Crystal record: Cs2AgNiF6 (R-3m)

The starting structure is that of Cs2NaCoF6 (R-3m), with Co replaced by Ni, and Na replaced by Ag.

VASP relaxed the atoms and the lattice in PBE+U, with PBE PAW potentials (F, Ni_pv, Ag, Cs_sv), a 520 eV cutoff, Gaussian smearing of 0.05 eV, U = 6.2 eV on Ni d and 4×4×4 k-points along the computed cell's own vectors. r2SCAN was run once at that geometry, with no U, from the same starting spins. The spins are collinear and spin–orbit coupling is left out, so no moment has an orbital part. An atom's moment is the part within a sphere round it, so the atoms' moments needn't add up to the cell's. In a test, such moments on V to Ni lay typically 0.2 to 0.4 μB from measured ordered moments. In a test, a search of spin orders like the one below ended with antiparallel spins for three in four known antiferromagnets, and with parallel ones for seven in eight ferromagnets.

Computing times, on virtual CPUs of a shared server
Method | k-points | Work | Runs | Total CPU time
PBE+U (VASP) | 4×4×4 | 1 cell of 20 atoms, relaxed | 10 | 19 h
r2SCAN (VASP) | 4×4×4 | 1 cell of 20 atoms, fixed geometry | 1 | 2.4 h
A total includes any relaxation, mostly from another method's geometry, and further runs for band edges, spin states, other properties or references, whose cells and meshes can differ.

A machine-learned potential finds that the relaxed structure, once disturbed, distorts and gains about 7 meV per atom or more. In a metal, r2SCAN tends to overstate moments. The PBE+U formation energy is against the pure elements, each relaxed by the same method but with no U on Ni. It includes the fitted corrections of Wang et al. (2021) that the Materials Project uses: −0.462 eV for each F and −2.541 eV for each Ni. In a test on known compounds, such values lay typically 0.05 eV per atom from measured enthalpies, and over 0.18 in one case of ten. It doesn't show whether the crystal is stable against other compounds.

The crystal is trigonal (R-3m). Its 20-atom cell in fractional coordinates:
a, b, c = 6.313, 6.313, 10.975 Å; α, β, γ = 106.72°, 106.72°, 60°
F 0.81 0.2703 0.8903
F 0.19 0.7297 0.1097
F 0.81 0.81 0.8903
F 0.3943 0.8338 0.6223
F 0.1662 0.6057 0.3777
F 0.7297 0.19 0.1097
F 0.8338 0.3943 0.6223
F 0.2703 0.81 0.8903
F 0.6057 0.6057 0.3777
F 0.19 0.19 0.1097
F 0.6057 0.1662 0.3777
F 0.3943 0.3943 0.6223
Ni 0 0 0
Ni 0.5 0.5 0.5
Ag 0.5938 0.5938 0.7813
Ag 0.4062 0.4062 0.2187
Cs 0.7153 0.7153 0.1459
Cs 0.8713 0.8713 0.6138
Cs 0.2847 0.2847 0.8541
Cs 0.1287 0.1287 0.3862

Spin moments in μB, in the same order of atoms:
PBE+U: 0.06 0.06 0.06 0.09 0.09 0.06 0.09 0.06 0.09 0.06 0.09 0.09 −1.74 1.83 0.46 0.46 0.00 0.00 0.00 0.00
r2SCAN: 0.04 0.04 0.04 0.10 0.10 0.04 0.10 0.04 0.10 0.04 0.10 0.10 −1.47 1.85 0.40 0.40 0.00 0.00 0.00 0.00

Property | Method and value
Net spin moment of the 20-atom cell | PBE+U gives 2.00 μB, r2SCAN gives 2.00 μB
Formation energy | PBE+U gives −2.353 eV/atom
Volume | PBE+U gives 17.87 Å³ per atom

In PBE+U the state given has antiparallel spins that don't cancel, and no gap or one of under 0.1 eV. Its spins started with sizes of 3 μB on Ni. The crystal was first relaxed from a start with parallel spins, and one other pattern of signs was then tried at that geometry. That lay 9 meV per atom of Ni below the first state, so it was relaxed in its turn and is the one given. The first had antiparallel spins that don't cancel, with a net moment of 2.00 μB for this cell. So small a difference leaves the true order open. The relaxation kept the symmetry of the atoms and their starting spins. Any distortions of under 0.02 Å were then averaged out.